Tetragonal Y2Hf3NbRh6 from first principles

Y2Hf3NbRh6 was derived from YHf2Rh3 (P4/mmm) by replacing 25% of the Hf by Ti in an ordered pattern, then replacing Ti by Nb.

How was it computed?
Structure relaxed by r2SCAN in the program VASP. Also run on that structure: v2-sregTM (VASP). Relaxed separately: PBEsol (GPAW) and the machine-learned potential PET-OMat-S.

Computing times, on virtual CPUs of a shared AMD EPYC server
Method | k-points | One run
r2SCAN (VASP) | 7×7×7 | not given
r2SCAN (GPAW) | 7×7×7 | 35 min on 8 CPUs
PBEsol (GPAW) | 7×7×7 | 8.7 min on 8 CPUs
v2-sregTM (VASP) | 7×7×7 | not given
PET-OMat-S | n/a | under 1 s on 1 CPU
One run is the wall time to compute the 12-atom cell from scratch, at fixed geometry with those k-points, plus any analysis of its bands, orbitals and charges, which differs between methods.

v2-sregTM is a simplified and regularised form of Tao and Mo's meta-GGA. The density of states is a broadened average over interpolated bands, and can be 20% or more from the value at the Fermi level itself.

Where are the atoms?
The crystal is tetragonal, I4mm (No. 107), with a = 4.560 Å, c = 20.906 Å. Its sites are Y 2a (0, 0, 0.9971), 2a (0, 0, 0.5020); Rh 4b (0, 1/2, 0.2485), 4b (0, 1/2, 0.1037), 4b (0, 1/2, 0.3992); Nb 2a (0, 0, 0.1689); Hf 2a (0, 0, 0.6706), 2a (0, 0, 0.3295), 2a (0, 0, 0.8291).

What does the calculation predict?
Method | Formation energy (eV/atom) | Volume per atom (Å³) | Bulk modulus (GPa) | Density of states within 0.4 eV of E_F (states/eV per atom)
r2SCAN | −0.822 | 18.12 | n/a | 0.73
PBEsol | −0.739 | 17.74 | n/a | 0.85
PET-OMat-S | −0.756 | 18.40 | 129 | n/a
v2-sregTM | n/a | n/a | n/a | 0.80

It has no band gap in r2SCAN.

What is known of its stability?
At 0 K, PET-OMat-S finds no imaginary vibration in a supercell of 48 atoms.